CrPCl (P3m1)

This crystal was derived from CrAsCl (P3m1; itself made from CrTe2 by substitution) by replacing As by P.

How was it computed?
The geometry is from rev-vdW-DF2 (VASP, 500 eV cutoff) under symmetry constraints. Single-point runs followed with r2SCAN+rVV10 (VASP).

Computing times, on virtual CPUs of a shared server
Method | k-points | One run
rev-vdW-DF2 (VASP) | 14×14×6 | 2.8 min on 1 CPU
r2SCAN+rVV10 (VASP) | 14×14×6 | 4.3 min on 1 CPU
One run is the wall time to compute the 3-atom cell from scratch, at fixed geometry with those k-points, plus any analysis of its bands, orbitals and charges, which differs between methods.

The formation energy's elemental references include orthorhombic P. In r2SCAN+rVV10, the valence edge lies off the points of symmetry and was only roughly located, which at times puts the hole mass 10% or more off. Bulk CrPCl was computed with parallel spins. At its relaxed geometry under rev-vdW-DF2, the lower of two antiparallel starts ends within 15 meV per magnetic atom, so the true order is left open.

What does the calculation predict?
Property | rev-vdW-DF2 | r2SCAN+rVV10
Band gap (eV) | 0.33 | 0.57
Formation energy (eV/atom) | −0.395 | n/a
Spin moment per atom (μB) | 0.67 | 0.67
Volume per atom (Å³) | 18.92 | n/a
Harmonic-mean electron mass (m_e) | 1.097 | 0.943
Harmonic-mean hole mass (m_e) | n/a | 0.95

In rev-vdW-DF2 the valence edge is mainly Cr d; the conduction edge is mainly Cr d. Local-orbital LDA in the program CP2K disagrees on the volume per atom, giving 17.47 Å³.

Where are the atoms?
data_CrPCl
_symmetry_space_group_name_H-M 'P3m1'
_symmetry_Int_Tables_number 156
_cell_length_a 3.451
_cell_length_b 3.451
_cell_length_c 5.502
_cell_angle_alpha 90
_cell_angle_beta 90
_cell_angle_gamma 120
loop_
_atom_site_label
_atom_site_fract_x
_atom_site_fract_y
_atom_site_fract_z
Cl1 0.6667 0.3333 0.7558
Cr1 0 0 0.4691
P1 0.3333 0.6667 0.2751

Cr has 3 Cl at 2.54 and 3 P at 2.26 Å.